Relaxed structures: AgGaO2

In AgGaO2, a fraction x of the Ga atoms was replaced by La. Every composition used one cell of 12 atoms with 3 of these sites, and the atoms and the lattice relaxed.

Ag3LaGa2O6 (C2/m), relaxed in PBEsol:
{"group": "C2/m", "cell": {"a": 5.544, "b": 9.63, "c": 6.462, "beta": 106.36}, "sites": [["Ag", "2a", 0, 0, 0], ["Ag", "4g", 0, 0.3131, 0], ["Ga", "4h", 0, 0.1666, 0.5], ["La", "2d", 0, 0.5, 0.5], ["O", "4i", 0.0565, 0, 0.3291], ["O", "8j", 0.1366, 0.307, 0.3302]]}

Ag3LaGa2O6 (C2/m), relaxed in r2SCAN:
{"group": "C2/m", "cell": {"a": 5.556, "b": 9.649, "c": 6.505, "beta": 106.14}, "sites": [["Ag", "2a", 0, 0, 0], ["Ag", "4g", 0, 0.3138, 0], ["Ga", "4h", 0, 0.1666, 0.5], ["La", "2d", 0, 0.5, 0.5], ["O", "4i", 0.0559, 0, 0.3301], ["O", "8j", 0.1383, 0.3062, 0.3312]]}

Ag3La2GaO6 (C2/m), unstable to distortion according to a learned potential, relaxed in PBEsol:
{"group": "C2/m", "cell": {"a": 6.076, "b": 10.604, "c": 6.424, "beta": 108.69}, "sites": [["Ag", "2a", 0, 0, 0], ["Ag", "4g", 0, 0.3607, 0], ["Ga", "2d", 0, 0.5, 0.5], ["La", "4h", 0, 0.1669, 0.5], ["O", "4i", 0.1516, 0, 0.3314], ["O", "8j", 0.086, 0.357, 0.3325]]}

Ag3La2GaO6 (C2/m), unstable to distortion according to a learned potential, relaxed in r2SCAN:
{"group": "C2/m", "cell": {"a": 6.094, "b": 10.633, "c": 6.487, "beta": 108.46}, "sites": [["Ag", "2a", 0, 0, 0], ["Ag", "4g", 0, 0.3608, 0], ["Ga", "2d", 0, 0.5, 0.5], ["La", "4h", 0, 0.1669, 0.5], ["O", "4i", 0.154, 0, 0.3312], ["O", "8j", 0.0855, 0.358, 0.3326]]}

AgLaO2 (R-3m), relaxed in HSE06:
{"group": "R-3m", "cell": {"a": 3.813, "c": 18.516}, "sites": [["Ag", "3a", 0, 0, 0], ["La", "3b", 0, 0, 0.5], ["O", "6c", 0, 0, 0.1104]]}
